Magnetic moments of GdCo2Ni2B (Cmm2)

The starting structure is Materials Project mp-1225353.

VASP relaxed the atoms and the lattice in PBE+U, with PBE PAW potentials (B, Co, Ni_pv, Gd), a 520 eV cutoff, Gaussian smearing of 0.1 eV, U = 6 eV on Gd f and 6×6×4 k-points along the computed cell's own vectors. The spins are collinear and spin–orbit coupling is left out, so no moment has an orbital part. An atom's moment is the part within a sphere round it, so the atoms' moments needn't add up to the cell's. In a test, such moments on V to Ni lay typically 0.2 to 0.4 μB from measured ordered moments. In a test, a search of spin orders like the one below ended with antiparallel spins for three in four known antiferromagnets, and with parallel ones for seven in eight ferromagnets.

Computing times, on virtual CPUs of a shared server
Method | k-points | Work | Runs | Total CPU time
PBE+U (VASP) | 6×6×4 | 1 cell of 12 atoms, relaxed | 4 | 10 h
A total includes any relaxation, mostly from another method's geometry, and further runs for band edges, spin states, other properties or references, whose cells and meshes can differ.

The PBE+U formation energy is against the pure elements, each relaxed by the same method, and has no fitted corrections. In a test on known compounds, such values lay typically 0.05 eV per atom from measured enthalpies, and over 0.18 in one case of ten. It doesn't show whether the crystal is stable against other compounds.

Property | Method and value
Net spin moment of the 12-atom cell | PBE+U gives 11.25 μB
Formation energy | PBE+U gives −0.350 eV/atom
Volume | PBE+U gives 12.49 Å³ per atom

In PBE+U the state given has antiparallel spins that don't cancel, and no gap or one of under 0.1 eV. Its spins started with sizes of 2.5 μB on Co, 1.5 μB on Ni and 7 μB on Gd. The crystal was first relaxed from a start with the spin of Gd opposed to those of the 3d metals, and two other patterns of signs were then tried at that geometry. The first state is the one given. The nearest other had antiparallel spins that don't cancel, with a net moment of 1.99 μB for this cell, and lay 6 meV per atom of Co, Gd or Ni above it. So small a difference leaves the true order open. The relaxation kept the symmetry of the atoms and their starting spins. Any distortions of under 0.02 Å were then averaged out.

The crystal is orthorhombic (Cmm2). Its 12-atom cell in JSON:
{"lattice_angstrom": [[2.5002, -4.3364, 0.0], [2.5002, 4.3364, 0.0], [0.0, 0.0, 6.9103]], "species": ["B", "B", "Co", "Co", "Co", "Co", "Ni", "Ni", "Ni", "Ni", "Gd", "Gd"], "fractional": [[0.6661, 0.3339, 0.4985], [0.3339, 0.6661, 0.4985], [0.5, 0.5, 0.7059], [0.5, 0.0, 0.2883], [0.0, 0.5, 0.2883], [0.5, 0.5, 0.2928], [0.6624, 0.3376, 0.0012], [0.3376, 0.6624, 0.0012], [0.5, 0.0, 0.7104], [0.0, 0.5, 0.7104], [0.0, 0.0, 0.0042], [0.0, 0.0, 0.4999]]}

Spin moments in μB, in the same order of atoms:
PBE+U: 0.03 0.03 −0.50 −0.69 −0.69 −0.71 −0.40 −0.40 −0.10 −0.10 6.95 6.95